Crystal record: NaBiTeSe (P3m1)

This crystal was derived from CuBiTe2 (P3m1; itself made from CdTe by substitution) by replacing Cu by Na, then making a 1 + 1 superlattice of Te and Se (0001) planes (on the ordered crystal's own axes).

Structure relaxed by PBE in the program GPAW. Also run on that structure: G0W0@LDA (ABINIT). Relaxed separately: the machine-learned potential PET-MAD-S 1.6+D3(BJ).

Computing times, on virtual CPUs of a shared server
Method | k-points | One run
PBE (GPAW) | 6×6×4 | 33 s on 2 CPUs
r2SCAN (VASP) | 6×6×4 | not given
HSE06 (VASP) | 3×3×2 | not given
G0W0@LDA (ABINIT) | 3×3×2 | not given
PET-MAD-S 1.6+D3(BJ) | n/a | under 1 s on 1 CPU
One run is the wall time to compute the 4-atom cell from scratch, at fixed geometry with those k-points, plus any analysis of its bands, orbitals and charges, which differs between methods.

A machine-learned potential finds that this structure, once disturbed, distorts and gains at least 81 meV per atom. The G0W0@LDA gap is rough, as its k-mesh is coarse. Spin-orbit coupling is left out of the properties listed below, though the crystal holds Bi and Te.

Property | Method and value
Band gap (eV) | PBE gives 1.16, G0W0@LDA gives 1.46
Formation energy (eV/atom) | PBE gives −0.462, PET-MAD-S 1.6+D3(BJ) gives −0.524
Volume per atom (Å³) | PBE gives 37.78, PET-MAD-S 1.6+D3(BJ) gives 35.88
Harmonic-mean electron mass (m_e) | PBE gives 0.508

In PBE the gap is direct; the valence edge is mainly Se p and Te p; the conduction edge is mainly Bi p. Local-orbital PBE+D4 in the program CP2K has no result, as it failed a test of convergence.

At 0 K, PBE finds no imaginary vibration at the zone centre, though PET-MAD-S 1.6+D3(BJ) finds it unstable against strain.

data_NaBiTeSe
_symmetry_space_group_name_H-M 'P3m1'
_symmetry_Int_Tables_number 156
_cell_length_a 5.102
_cell_length_b 5.102
_cell_length_c 6.704
_cell_angle_alpha 90
_cell_angle_beta 90
_cell_angle_gamma 120
loop_
_atom_site_label
_atom_site_fract_x
_atom_site_fract_y
_atom_site_fract_z
Na1 0.6667 0.3333 0.9591
Se1 0.6667 0.3333 0.4133
Te1 0.3333 0.6667 0.8988
Bi1 0.3333 0.6667 0.4787